Ca3SbCl3 (Pm-3m)

Ca3SbCl3 was modelled from Ca3PCl3 (Pm-3m) by replacing P by Sb.

How was it computed?
We optimised the atoms and lattice with plane-wave PBEsol in VASP, keeping the symmetry. We then ran the hybrid HSE06@PBE (GPAW) on the result. For comparison we relaxed it with the machine-learned potential PET-MAD-S 1.6 and SCAN (VASP).

Computing times, on virtual CPUs of a shared Intel Xeon server
Method | k-points | One run
PBEsol (VASP) | 5×5×5 | not given
SCAN (VASP) | 5×5×5 | not given
HSE06@PBE (GPAW) | 3×3×3 | 2.6 min on 2 CPUs
PET-MAD-S 1.6 | n/a | under 1 s on 1 CPU
One run is the wall time to compute the 7-atom cell from scratch, at fixed geometry with those k-points, plus any analysis of its bands, orbitals and charges, which differs between methods.

Where are the atoms?
The crystal is cubic (Pm-3m). Its primitive cell in POSCAR format:
Ca3SbCl3
1.0
5.8888 0 0
0 5.8888 0
0 0 5.8888
Sb Cl Ca
1 3 3
Direct
0 0 0
0.5 0.5 0
0 0.5 0.5
0.5 0 0.5
0 0.5 0
0 0 0.5
0.5 0 0

Ca has 4 Cl at 2.94 and 2 Sb at 2.94 Å.

What is known of its stability?
At 0 K, PBEsol finds no imaginary vibration at the zone centre.

What does the calculation predict?
Property | Method and value
Band gap (eV) | PBEsol gives 1.65, HSE06@PBE gives 2.76, SCAN gives 2.15
Formation energy (eV/atom) | PBEsol gives −1.897, PET-MAD-S 1.6 gives −2.174
Volume per atom (Å³) | PBEsol gives 29.17, PET-MAD-S 1.6 gives 30.01, SCAN gives 29.87
Mean static permittivity | PBEsol gives 19.1
Bulk modulus (GPa) | PBEsol gives 35, PET-MAD-S 1.6 gives 34
Harmonic-mean electron mass (m_e) | PBEsol gives 0.420, SCAN gives 0.458
Harmonic-mean hole mass (m_e) | PBEsol gives 0.34, SCAN gives 0.39
Long-wavelength refractive index | PBEsol gives 2.18
Shear modulus (GPa) | PBEsol gives 22, PET-MAD-S 1.6 gives 24

In PBEsol the gap is direct; the valence edge is mainly Sb p; the conduction edge is mainly Ca d.